Relaxed structures: Y5CS5

Films of Y5CS5 were cut with (010) or (100) faces. Each has the bulk's composition, and bare surfaces. Indices refer to the conventional cell of the ordered crystal (C2/m). The in-plane lattice was held at the bulk's, and all atoms relaxed.

Y5CS5 (C2/m), relaxed in r2SCAN+SOC (our DFT code):
{"group": "C2/m", "cell": {"a": 12.292, "b": 5.449, "c": 7.667, "beta": 108.56}, "sites": [["C", "2b", 0, 0.5, 0], ["S", "2d", 0, 0.5, 0.5], ["S", "4i", 0.1692, 0, 0.837], ["S", "4i", 0.1759, 0, 0.3304], ["Y", "2a", 0, 0, 0], ["Y", "4i", 0.149, 0.5, 0.8388], ["Y", "4i", 0.1546, 0.5, 0.3144]]}

Y5CS5 (C2/m), relaxed in LDA (CP2K):
{"group": "C2/m", "cell": {"a": 11.985, "b": 5.332, "c": 7.483, "beta": 108.6}, "sites": [["C", "2b", 0, 0.5, 0], ["S", "2d", 0, 0.5, 0.5], ["S", "4i", 0.1669, 0, 0.8319], ["S", "4i", 0.1742, 0, 0.3328], ["Y", "2a", 0, 0, 0], ["Y", "4i", 0.1514, 0.5, 0.8394], ["Y", "4i", 0.1553, 0.5, 0.3159]]}

The (010) surface of Y5CS5 (C2/m), 8.1 Å film, relaxed in r2SCAN (our DFT code):
33
Lattice="12.2417 0.0025 0 -2.3534 7.2975 0 0 0 18.3883" pbc="T T F"
S -1.177 3.649 5.911
S 3.579 1.235 6.399
S 7.502 2.583 6.446
S 2.387 4.717 6.446
S 6.309 6.066 6.399
Y 1.092 2.251 6.548
Y 8.796 5.049 6.548
Y 9.968 1.139 6.556
Y -0.08 6.161 6.556
C 0 0 6.713
Y 4.944 3.65 6.729
Y 0 0 9.194
S 6.121 0.001 9.194
S 9.746 1.197 9.194
Y 3.822 1.335 9.194
S 1.233 2.459 9.194
Y 7.23 2.453 9.194
C 4.944 3.65 9.194
Y 2.658 4.847 9.194
S 8.655 4.841 9.194
Y 6.066 5.965 9.194
S 0.143 6.103 9.194
C 0 0 11.676
Y 4.944 3.65 11.659
Y 9.968 1.139 11.833
Y 1.092 2.251 11.84
Y 8.796 5.049 11.84
Y -0.08 6.161 11.833
S 7.502 2.583 11.943
S 2.387 4.717 11.943
S 3.579 1.235 11.989
S 6.309 6.066 11.989
S -1.177 3.649 12.478

The (010) surface of Y5CS5 (C2/m), 8.1 Å film, relaxed in PBEsol (our DFT code):
33
Lattice="12.0797 0 0 -2.3238 7.2096 0 0 0 18.3883" pbc="T T F"
S -1.162 3.605 5.939
S 3.549 1.211 6.428
S 6.207 5.998 6.428
S 7.395 2.538 6.468
S 2.36 4.672 6.468
Y 9.831 1.132 6.585
Y 1.087 2.231 6.578
Y 8.669 4.979 6.578
Y -0.075 6.078 6.585
C 0 0 6.74
Y 4.878 3.605 6.751
Y 0 0 9.194
S 6.04 0 9.194
S 9.621 1.193 9.194
Y 3.76 1.316 9.194
S 1.199 2.438 9.194
Y 7.139 2.423 9.194
C 4.878 3.605 9.194
Y 2.617 4.786 9.194
S 8.557 4.771 9.194
Y 5.996 5.894 9.194
S 0.135 6.017 9.194
C 0 0 11.648
Y 4.878 3.605 11.637
Y 9.831 1.132 11.804
Y 1.087 2.231 11.81
Y 8.669 4.979 11.81
Y -0.075 6.078 11.804
S 7.395 2.538 11.92
S 2.36 4.672 11.92
S 3.549 1.211 11.96
S 6.207 5.998 11.96
S -1.162 3.605 12.449

The (010) surface of Y5CS5 (C2/m), 8.1 Å film, relaxed in r2SCAN+SOC (our DFT code):
33
Lattice="12.2426 0.003 0 -2.3533 7.297 0 0 0 18.3883" pbc="T T F"
S -1.177 3.648 5.91
S 3.579 1.235 6.399
S 7.502 2.584 6.446
S 2.387 4.716 6.446
S 6.31 6.065 6.399
Y 1.092 2.251 6.548
Y 8.797 5.049 6.548
Y 9.969 1.139 6.556
Y -0.079 6.161 6.556
C 0 0 6.713
Y 4.945 3.65 6.729
Y 0 0 9.194
S 6.121 0.001 9.194
S 9.746 1.198 9.194
Y 3.822 1.336 9.194
S 1.233 2.459 9.194
Y 7.231 2.454 9.194
C 4.945 3.65 9.194
Y 2.659 4.846 9.194
S 8.656 4.841 9.194
Y 6.067 5.964 9.194
S 0.143 6.102 9.194
C 0 0 11.675
Y 4.945 3.65 11.659
Y 9.969 1.139 11.832
Y 1.092 2.251 11.84
Y 8.797 5.049 11.84
Y -0.079 6.161 11.832
S 7.502 2.584 11.942
S 2.387 4.716 11.942
S 3.579 1.235 11.989
S 6.31 6.065 11.989
S -1.177 3.648 12.479

The (010) surface of Y5CS5 (C2/m), 8.1 Å film, relaxed in LDA (CP2K):
33
Lattice="11.9344 0.0004 0 -2.2956 7.1229 0 0 0 18.3883" pbc="T T F"
S -1.148 3.561 5.971
S 3.517 1.189 6.464
S 7.303 2.498 6.497
S 2.336 4.625 6.497
S 6.122 5.934 6.464
Y 9.711 1.125 6.61
Y 1.078 2.207 6.604
Y 8.56 4.917 6.604
Y -0.072 5.998 6.61
C 0 0 6.775
Y 4.819 3.562 6.775
Y 0 0 9.194
S 5.967 0 9.194
S 9.511 1.186 9.194
Y 3.709 1.297 9.194
S 1.175 2.413 9.194
Y 7.056 2.393 9.194
C 4.819 3.562 9.194
Y 2.583 4.73 9.194
S 8.463 4.71 9.194
Y 5.93 5.826 9.194
S 0.127 5.937 9.194
C 0 0 11.613
Y 4.819 3.562 11.613
Y 9.711 1.125 11.778
Y 1.078 2.207 11.784
Y 8.56 4.917 11.784
Y -0.072 5.998 11.778
S 3.517 1.189 11.924
S 7.303 2.498 11.891
S 2.336 4.625 11.891
S 6.122 5.934 11.924
S -1.148 3.561 12.417

The (100) surface of Y5CS5 (C2/m), 11.5 Å film, relaxed in r2SCAN+SOC (our DFT code):
22
Lattice="7.6671 0 0 0 5.4493 0 0 0 22.773" pbc="T T F"
S 0.116 2.725 6.396
S 3.795 2.725 6.399
Y 0.165 0 6.845
Y 3.765 0 6.838
C 1.966 0 8.402
Y 1.946 2.725 8.369
S 5.81 0 8.49
Y 0.145 0 10.345
Y 3.79 0 10.282
S 3.866 2.725 10.423
S 0.111 2.725 10.506
S 2.008 0 12.35
S 5.764 0 12.267
Y 5.729 2.725 12.428
Y 2.084 2.725 12.491
S 0.065 2.725 14.284
Y 3.928 0 14.404
C 3.909 2.725 14.371
Y 2.109 2.725 15.935
Y 5.709 2.725 15.928
S 2.079 0 16.374
S 5.758 0 16.377

The (100) surface of Y5CS5 (C2/m), 11.5 Å film, relaxed in LDA (CP2K):
22
Lattice="7.4837 0 0 0 5.3322 0 0 0 22.773" pbc="T T F"
S 0.085 2.666 6.523
S 3.724 2.666 6.529
Y 0.156 0 6.937
Y 3.673 0 6.934
C 1.914 0 8.483
Y 1.895 2.666 8.459
S 5.666 0 8.567
Y 3.699 0 10.334
Y 0.138 0 10.378
S 3.799 2.666 10.415
S 0.085 2.666 10.508
S 5.648 0 12.266
S 1.934 0 12.358
Y 2.035 2.666 12.439
Y 5.595 2.666 12.395
S 0.067 2.666 14.206
Y 3.838 0 14.314
C 3.82 2.666 14.29
Y 2.061 2.666 15.839
Y 5.578 2.666 15.836
S 2.01 0 16.245
S 5.648 0 16.25
